Relaxed structures: Sn3C2Ge

Biaxial strain was applied to Sn3C2Ge in the (0001) plane. Positive strain is tensile. Indices refer to the conventional cell of the ordered crystal (P63mc). The atoms and the rest of the lattice relaxed, so that the only stress is the imposed one.

Sn3C2Ge (P63mc), relaxed in revTPSS (VASP):
{"group": "P6_3mc", "cell": {"a": 3.775, "c": 19.278}, "sites": [["C", "2a", 0, 0, 0.3835], ["C", "2b", "1/3", "2/3", 0.0318], ["Ge", "2b", "1/3", "2/3", 0.7128], ["Sn", "2a", 0, 0, 0.4986], ["Sn", "2b", "1/3", "2/3", 0.1464], ["Sn", "2b", "1/3", "2/3", 0.8499]]}

Sn3C2Ge (P63mc), -0.75% biaxial strain in the (0001) plane, relaxed in r2SCAN (VASP):
{"group": "P6_3mc", "cell": {"a": 3.756, "c": 19.257}, "sites": [["C", "2a", 0, 0, 0.3835], ["C", "2b", "1/3", "2/3", 0.0328], ["Ge", "2b", "1/3", "2/3", 0.7123], ["Sn", "2a", 0, 0, 0.4985], ["Sn", "2b", "1/3", "2/3", 0.147], ["Sn", "2b", "1/3", "2/3", 0.849]]}

Sn3C2Ge (P63mc), -0.75% biaxial strain in the (0001) plane, relaxed in PBEsol (GPAW):
{"group": "P6_3mc", "cell": {"a": 3.726, "c": 19.255}, "sites": [["C", "2a", 0, 0, 0.3838], ["C", "2b", "1/3", "2/3", 0.0323], ["Ge", "2b", "1/3", "2/3", 0.7131], ["Sn", "2a", 0, 0, 0.4983], ["Sn", "2b", "1/3", "2/3", 0.1459], ["Sn", "2b", "1/3", "2/3", 0.8497]]}

Sn3C2Ge (P63mc), -0.75% biaxial strain in the (0001) plane, relaxed in revTPSS (VASP):
{"group": "P6_3mc", "cell": {"a": 3.746, "c": 19.373}, "sites": [["C", "2a", 0, 0, 0.3838], ["C", "2b", "1/3", "2/3", 0.0319], ["Ge", "2b", "1/3", "2/3", 0.7134], ["Sn", "2a", 0, 0, 0.4983], ["Sn", "2b", "1/3", "2/3", 0.1458], ["Sn", "2b", "1/3", "2/3", 0.8499]]}

Sn3C2Ge (P63mc), -1.5% biaxial strain in the (0001) plane, relaxed in r2SCAN (VASP):
{"group": "P6_3mc", "cell": {"a": 3.727, "c": 19.318}, "sites": [["C", "2a", 0, 0, 0.3837], ["C", "2b", "1/3", "2/3", 0.0329], ["Ge", "2b", "1/3", "2/3", 0.7126], ["Sn", "2a", 0, 0, 0.4983], ["Sn", "2b", "1/3", "2/3", 0.1467], ["Sn", "2b", "1/3", "2/3", 0.8488]]}

Sn3C2Ge (P63mc), -1.5% biaxial strain in the (0001) plane, relaxed in PBEsol (GPAW):
{"group": "P6_3mc", "cell": {"a": 3.698, "c": 19.398}, "sites": [["C", "2a", 0, 0, 0.3843], ["C", "2b", "1/3", "2/3", 0.0322], ["Ge", "2b", "1/3", "2/3", 0.7139], ["Sn", "2a", 0, 0, 0.4979], ["Sn", "2b", "1/3", "2/3", 0.1449], ["Sn", "2b", "1/3", "2/3", 0.85]]}

Sn3C2Ge (P63mc), -1.5% biaxial strain in the (0001) plane, relaxed in revTPSS (VASP):
{"group": "P6_3mc", "cell": {"a": 3.718, "c": 19.576}, "sites": [["C", "2a", 0, 0, 0.3844], ["C", "2b", "1/3", "2/3", 0.0316], ["Ge", "2b", "1/3", "2/3", 0.7146], ["Sn", "2a", 0, 0, 0.4977], ["Sn", "2b", "1/3", "2/3", 0.1443], ["Sn", "2b", "1/3", "2/3", 0.8504]]}

Sn3C2Ge (P63mc), -2.25% biaxial strain in the (0001) plane, relaxed in r2SCAN (VASP):
{"group": "P6_3mc", "cell": {"a": 3.699, "c": 19.38}, "sites": [["C", "2a", 0, 0, 0.3839], ["C", "2b", "1/3", "2/3", 0.033], ["Ge", "2b", "1/3", "2/3", 0.713], ["Sn", "2a", 0, 0, 0.4981], ["Sn", "2b", "1/3", "2/3", 0.1464], ["Sn", "2b", "1/3", "2/3", 0.8486]]}

Sn3C2Ge (P63mc), -2.25% biaxial strain in the (0001) plane, relaxed in PBEsol (GPAW):
{"group": "P6_3mc", "cell": {"a": 3.67, "c": 19.727}, "sites": [["C", "2a", 0, 0, 0.3855], ["C", "2b", "1/3", "2/3", 0.0315], ["Ge", "2b", "1/3", "2/3", 0.7155], ["Sn", "2a", 0, 0, 0.4971], ["Sn", "2b", "1/3", "2/3", 0.1426], ["Sn", "2b", "1/3", "2/3", 0.851]]}

Sn3C2Ge (P63mc), -2.25% biaxial strain in the (0001) plane, relaxed in revTPSS (VASP):
{"group": "P6_3mc", "cell": {"a": 3.69, "c": 19.906}, "sites": [["C", "2a", 0, 0, 0.3856], ["C", "2b", "1/3", "2/3", 0.0311], ["Ge", "2b", "1/3", "2/3", 0.7161], ["Sn", "2a", 0, 0, 0.497], ["Sn", "2b", "1/3", "2/3", 0.1421], ["Sn", "2b", "1/3", "2/3", 0.8513]]}

Sn3C2Ge (P63mc), -2.25% biaxial strain in the (0001) plane, other dimensions held, relaxed in r2SCAN (VASP):
{"group": "P6_3mc", "cell": {"a": 3.699, "c": 19.192}, "sites": [["C", "2a", 0, 0, 0.3836], ["C", "2b", "1/3", "2/3", 0.0328], ["Ge", "2b", "1/3", "2/3", 0.7131], ["Sn", "2a", 0, 0, 0.4982], ["Sn", "2b", "1/3", "2/3", 0.1466], ["Sn", "2b", "1/3", "2/3", 0.8488]]}

Sn3C2Ge (P63mc), -2.25% biaxial strain in the (0001) plane, other dimensions held, relaxed in PBEsol (GPAW):
{"group": "P6_3mc", "cell": {"a": 3.67, "c": 19.169}, "sites": [["C", "2a", 0, 0, 0.384], ["C", "2b", "1/3", "2/3", 0.032], ["Ge", "2b", "1/3", "2/3", 0.7142], ["Sn", "2a", 0, 0, 0.498], ["Sn", "2b", "1/3", "2/3", 0.1452], ["Sn", "2b", "1/3", "2/3", 0.8498]]}

Sn3C2Ge (P63mc), -2.25% biaxial strain in the (0001) plane, other dimensions held, relaxed in revTPSS (VASP):
{"group": "P6_3mc", "cell": {"a": 3.69, "c": 19.278}, "sites": [["C", "2a", 0, 0, 0.3839], ["C", "2b", "1/3", "2/3", 0.0315], ["Ge", "2b", "1/3", "2/3", 0.7147], ["Sn", "2a", 0, 0, 0.4979], ["Sn", "2b", "1/3", "2/3", 0.1449], ["Sn", "2b", "1/3", "2/3", 0.8501]]}
